Computed properties of In5Al2P2As5 (R3m)

The starting structure is that of InAs (F-43m), with 2/7 of the In replaced by Al and 2/7 of the As replaced by P in one ordered arrangement.

The geometry is from PBEsol (VASP, 450 eV cutoff) under symmetry constraints. Values from the machine-learned potential MACE-MPA-0 and r2SCAN (VASP) follow a separate relaxation.

Computing times, on virtual CPUs of a shared server
Method | k-points | One run
PBEsol (VASP) | 9×9×9 | 4 min on 8 CPUs
r2SCAN (VASP) | 9×9×9 | 20 min on 16 CPUs
MACE-MPA-0 | n/a | under 1 s on 1 CPU
One run is the wall time to compute the 14-atom cell from scratch, at fixed geometry with those k-points, plus any analysis of its bands, orbitals and charges, which differs between methods.

The formation energy's elemental references include orthorhombic P.

The crystal is trigonal (R3m). Its primitive cell in POSCAR format:
In5Al2P2As5
1.0
2.0896 3.6192 0
-2.0896 3.6192 0
0 -2.4128 23.9252
Al P As In
2 2 5 5
Direct
0.8923 0.8923 0.6768
0.1809 0.1809 0.5426
0.9982 0.9982 0.9948
0.2844 0.2844 0.8532
0.5692 0.5692 0.7076
0.8579 0.8579 0.5736
0.1467 0.1467 0.4401
0.4302 0.4302 0.2906
0.7137 0.7137 0.141
0.3199 0.3199 0.9597
0.606 0.606 0.8181
0.4667 0.4667 0.4002
0.7502 0.7502 0.2507
0.0337 0.0337 0.101

Al has 4 As at 2.45 to 2.52 Å.

Method | Band gap (eV) | Formation energy (eV/atom) | Volume per atom (Å³) | Bulk modulus (GPa)
PBEsol | 0.19 | −0.250 | 25.85 | n/a
MACE-MPA-0 | n/a | −0.288 | 26.88 | 61
r2SCAN | 0.69 | n/a | 26.03 | n/a

The PBEsol gap is so narrow that the bands may be crossed or inverted.

At 0 K, MACE-MPA-0 finds no imaginary vibration in a supercell of 56 atoms.